Relaxed structures: V

In pure V, every V atom was replaced by Nb, Hf or Ta. Each began in the structure of V, and the atoms and the lattice relaxed within its symmetry.

V (Pm-3n), relaxed in OFR2 (VASP):
{"group": "Pm-3n", "cell": {"a": 4.746}, "sites": [["V", "2a", 0, 0, 0], ["V", "6c", 0, 0.5, 0.25]]}

Nb (Pm-3n), relaxed in OFR2 (VASP):
{"group": "Pm-3n", "cell": {"a": 5.252}, "sites": [["Nb", "2a", 0, 0, 0], ["Nb", "6c", 0, 0.5, 0.25]]}

Hf (Pm-3n), unstable to distortion according to a learned potential, relaxed in r2SCAN (VASP):
{"group": "Pm-3n", "cell": {"a": 5.631}, "sites": [["Hf", "2a", 0, 0, 0], ["Hf", "6c", 0, 0.5, 0.25]]}

Hf (Pm-3n), unstable to distortion according to a learned potential, relaxed in PBEsol (VASP):
{"group": "Pm-3n", "cell": {"a": 5.55}, "sites": [["Hf", "2a", 0, 0, 0], ["Hf", "6c", 0, 0.5, 0.25]]}

Hf (Pm-3n), unstable to distortion according to a learned potential, relaxed in OFR2 (VASP):
{"group": "Pm-3n", "cell": {"a": 5.583}, "sites": [["Hf", "2a", 0, 0, 0], ["Hf", "6c", 0, 0.5, 0.25]]}
